Tetragonal BaSr3S4 from first principles

The starting structure is a calculated one from the Open Quantum Materials Database.

Structure relaxed by HSE06 in our DFT code. Also run on that structure: M11-L (VASP). Relaxed separately: r2SCAN (our DFT code) and the machine-learned potential SevenNet-l3i5.

Computing times, on virtual CPUs of a shared AMD EPYC server
Method | k-points | One run
HSE06 (our DFT code) | 6×6×2 | 48 s on 2 CPUs
r2SCAN (our DFT code) | 6×6×2 | 28 s on 1 CPU
M11-L (VASP) | 6×6×2 | not given
rSCAN (VASP) | 6×6×2 | not given
DD-r2SCANH (our DFT code) | 4×4×1 | 46 s on 1 CPU
SevenNet-l3i5 | n/a | under 1 s on 1 CPU
One run is the wall time to compute the 8-atom cell from scratch, at fixed geometry with those k-points, plus any analysis of its bands, orbitals and charges, which differs between methods. One run of DD-r2SCANH (our DFT code) leaves out the run for its permittivity.

The formation energy's elemental references include the S8 molecule. M11-L is a meta-GGA of the Minnesota family, with one local exchange at short range and another at long range. M11-L typically makes a semiconductor's gap 0.6 eV too narrow.

The crystal is tetragonal (P4/mmm). Its primitive cell in extended XYZ format, in Å:
8
Lattice="4.3461 0 0 0 4.3461 0 0 0 12.2626" pbc="T T T"
S 2.173 2.173 0
S 2.173 2.173 6.131
S 0 0 3.15
S 0 0 9.113
Sr 0 0 6.131
Sr 2.173 2.173 3.125
Sr 2.173 2.173 9.137
Ba 0 0 0

Ba has 6 S at 3.07 to 3.15 Å; Sr has 6 S at 2.98 to 3.13 Å.

Property | Method and value
Band gap (eV) | HSE06 gives 3.29, r2SCAN gives 2.74, M11-L gives 2.53
Formation energy (eV/atom) | HSE06 gives −2.310, r2SCAN gives −2.455, SevenNet-l3i5 gives −2.115
Volume per atom (Å³) | HSE06 gives 28.95, r2SCAN gives 29.10, SevenNet-l3i5 gives 29.47
Bulk modulus (GPa) | SevenNet-l3i5 gives 45
Harmonic-mean electron mass (m_e) | M11-L gives 0.509
Harmonic-mean hole mass (m_e) | r2SCAN gives 0.58, M11-L gives 0.68
Shear modulus (GPa) | SevenNet-l3i5 gives 24
Debye temperature from elasticity (K) | SevenNet-l3i5 gives 272
Highest TO phonon at Γ (cm⁻¹) | HSE06 gives 256, r2SCAN gives 256, SevenNet-l3i5 gives 232

In HSE06 the gap is direct.

At 0 K, HSE06 finds no imaginary vibration at the zone centre.